Relaxed structures: YbSnWO6

Hydrostatic pressure was applied to YbSnWO6. The atoms and the lattice relaxed at each pressure.

YbSnWO6 (P4mm), at 3 GPa, relaxed in PBEsol (VASP):
{"group": "P4mm", "cell": {"a": 3.844, "c": 7.964}, "sites": [["O", "1b", 0.5, 0.5, 0.5208], ["O", "1b", 0.5, 0.5, 0.9863], ["O", "2c", 0, 0.5, 0.2033], ["O", "2c", 0, 0.5, 0.7644], ["Sn", "1b", 0.5, 0.5, 0.2708], ["W", "1b", 0.5, 0.5, 0.753], ["Yb", "1a", 0, 0, 0.0338]]}

YbSnWO6 (P4mm), at 6 GPa, relaxed in PBEsol (VASP):
{"group": "P4mm", "cell": {"a": 3.827, "c": 7.917}, "sites": [["O", "1b", 0.5, 0.5, 0.5205], ["O", "1b", 0.5, 0.5, 0.9874], ["O", "2c", 0, 0.5, 0.203], ["O", "2c", 0, 0.5, 0.7651], ["Sn", "1b", 0.5, 0.5, 0.2706], ["W", "1b", 0.5, 0.5, 0.7533], ["Yb", "1a", 0, 0, 0.0321]]}

YbSnWO6 (P4mm), at 9 GPa, relaxed in PBEsol (VASP):
{"group": "P4mm", "cell": {"a": 3.81, "c": 7.874}, "sites": [["O", "1b", 0.5, 0.5, 0.5203], ["O", "1b", 0.5, 0.5, 0.9883], ["O", "2c", 0, 0.5, 0.2027], ["O", "2c", 0, 0.5, 0.7656], ["Sn", "1b", 0.5, 0.5, 0.2705], ["W", "1b", 0.5, 0.5, 0.7536], ["Yb", "1a", 0, 0, 0.0306]]}
